Relaxed structures: WMoSeTe3

One point defect at a time was put into WMoSeTe3: Mo vacancy; Mo-on-Te antisite (site 1 of 3). The perfect cell has 24 atoms. Its lattice was held, and the atoms relaxed.

A neutral Mo vacancy in WMoSeTe3 (P3m1), 24-atom cell, relaxed in rev-vdW-DF2 (VASP):
{"group": "P3m1", "cell": {"a": 6.953, "c": 13.814}, "sites": [["Mo", "3d", 0.5016, 0.0032, 0.2697], ["Se", "1b", "1/3", "2/3", 0.3832], ["Se", "3d", 0.3181, 0.159, 0.3711], ["Te", "1a", 0, 0, 0.6094], ["Te", "1a", 0, 0, 0.8768], ["Te", "1b", "1/3", "2/3", 0.1359], ["Te", "3d", 0.001, 0.5005, 0.8765], ["Te", "3d", 0.3407, 0.1703, 0.1283], ["Te", "3d", 0.5006, 0.0011, 0.6088], ["W", "1b", "1/3", "2/3", 0.742], ["W", "3d", 0.3331, 0.1666, 0.743]]}

A neutral Mo-on-Te antisite (site 1 of 3) in WMoSeTe3 (P3m1), 24-atom cell, relaxed in rev-vdW-DF2 (VASP):
{"group": "P3m1", "cell": {"a": 6.953, "c": 13.814}, "sites": [["Mo", "1b", "1/3", "2/3", 0.2597], ["Mo", "1b", "1/3", "2/3", 0.8808], ["Mo", "3d", 0.335, 0.1675, 0.2572], ["Se", "1c", "2/3", "1/3", 0.3743], ["Se", "3d", 0.1656, 0.3312, 0.374], ["Te", "1b", "1/3", "2/3", 0.5984], ["Te", "1c", "2/3", "1/3", 0.1227], ["Te", "3d", 0.1685, 0.3369, 0.1238], ["Te", "3d", 0.3294, 0.1647, 0.6177], ["Te", "3d", 0.3333, 0.1666, 0.8807], ["W", "1c", "2/3", "1/3", 0.7483], ["W", "3d", 0.1878, 0.3755, 0.7519]]}
